Computed properties of NbVBr6 (Fm-3m)

NbVBr6 was modelled from NbVF6 (R-3) by replacing F by Br.

r2SCAN: meta-GGA DFT (VASP), gave the structure
PBEsol: plane-wave DFT (Quantum ESPRESSO), relaxed for itself
LDA+U: plane-wave DFT (GPAW; U = 3.25 eV on V 3d), relaxed for itself

Computing times, on virtual CPUs of a shared AMD EPYC server
Method | k-points | One run
r2SCAN (VASP) | 6×6×6 | not given
r2SCAN (GPAW) | 6×6×6 | 5.9 min on 8 CPUs
PBEsol (Quantum ESPRESSO) | 6×6×6 | not given
LDA+U (GPAW) | 6×6×6 | 2.9 min on 8 CPUs
SCAN (GPAW) | 6×6×6 | 13 min on 6 CPUs
MS0 (VASP) | 6×6×6 | not given
PBEsol+DMFT (w2dynamics) | 6×6×6 | not given
One run is the wall time to compute the 8-atom cell from scratch, at fixed geometry with those k-points, plus any analysis of its bands, orbitals and charges, which differs between methods. DMFT's k-points and times are for primitive cells, which can have fewer atoms, and one run covers its bands and all the iterations of its loop.

A machine-learned potential finds that this structure, once disturbed, distorts and gains at least 143 meV per atom. r2SCAN tends to overstate a metal's moments. r2SCAN often misses the gap of magnetic compounds like this one. The formation energy's elemental references include the Br2 molecule. The density of states is a broadened average over interpolated bands, and can be 20% or more from the value at the Fermi level itself. The spins were started parallel, and another order may lie lower.

Property | r2SCAN | PBEsol | LDA+U
Formation energy (eV/atom) | −1.045 | −0.804 | n/a
Spin moment per atom (μB) | 0.25 | 0.24 | 0.25
Volume per atom (Å³) | 34.75 | 32.69 | 33.02
Density of states at E_F (states/eV per atom) | 0.55 | 0.67 | 0.48

It has no band gap in r2SCAN, and the states at the Fermi level are mainly Nb d. The hybrid HSE06 in the program VASP has no result, as it failed a test of convergence. Dynamical mean-field theory (PBEsol+DMFT in w2dynamics; U = 3.1 eV and J = 0.48 eV on Nb d; U = 5.8 eV and J = 0.64 eV on V d; a static U of 3 eV on Br p) describes the paramagnet at 600 K. Such results depend on U and J, and some true Mott insulators stay metals. The paramagnet is a bad metal, in which d electrons of V and Nb scatter too strongly to form quasiparticles, so it has no mass enhancement. It has unscreened d moments of up to 2.9 μB.

The crystal is cubic (Fm-3m). Its primitive cell in JSON:
{"lattice_angstrom": [[3.6628, 2.1147, 5.9813], [-3.6628, 2.1147, 5.9813], [0.0, -4.2294, 5.9813]], "species": ["Br", "Br", "Br", "Br", "Br", "Br", "V", "Nb"], "fractional": [[0.2472, 0.2472, 0.7528], [0.7528, 0.7528, 0.2472], [0.2472, 0.7528, 0.2472], [0.7528, 0.2472, 0.7528], [0.7528, 0.2472, 0.2472], [0.2472, 0.7528, 0.7528], [0.5, 0.5, 0.5], [0.0, 0.0, 0.0]]}